Monoclinic Ge2SbSe3 from first principles

The starting structure is a calculated one from the Alexandria database (agm003407672).

Structure relaxed by r2SCAN+rVV10 in our DFT code. Relaxed separately: rVV10 (our DFT code).

Computing times, on virtual CPUs of a shared AMD EPYC server
Method | k-points | One run
r2SCAN+rVV10 (our DFT code) | 4×9×3 | 62 s on 2 CPUs
r2SCAN+rVV10 (VASP) | 4×9×3 | not given
rVV10 (our DFT code) | 4×9×3 | 84 s on 1 CPU
TM (VASP) | 4×9×3 | not given
r2SCAN (our DFT code) | 4×9×3 | 65 s on 1 CPU
HSE06 (our DFT code) | 4×9×3 | 58 s on 8 CPUs
HISS+SOC (our DFT code) | 4×9×3 | 4.9 min on 16 CPUs
One run is the wall time to compute the 12-atom cell from scratch, at fixed geometry with those k-points, plus any analysis of its bands, orbitals and charges, which differs between methods.

The density of states is a broadened average over interpolated bands, and can be 20% or more from the value at the Fermi level itself.

Method | Formation energy (eV/atom) | Volume per atom (Å³) | Density of states within 0.4 eV of E_F (states/eV per atom)
r2SCAN+rVV10 | −0.149 | 25.91 | 0.20
rVV10 | −0.146 | 27.35 | 0.24

It has no band gap in r2SCAN+rVV10. It has none in HSE06 or HISS+SOC either.

{"space_group": "P21/m (No. 11)", "abc_angstrom": [7.899, 3.707, 10.615], "angles": [90, 90.05, 90], "sites": [["Ge", "2e", 0.0009, 0.25, 0.8593], ["Ge", "2e", 0.6416, 0.25, 0.5414], ["Se", "2e", 0.1671, 0.25, 0.4075], ["Se", "2e", 0.1867, 0.25, 0.0534], ["Se", "2e", 0.4769, 0.25, 0.772], ["Sb", "2e", 0.7451, 0.25, 0.2846]]}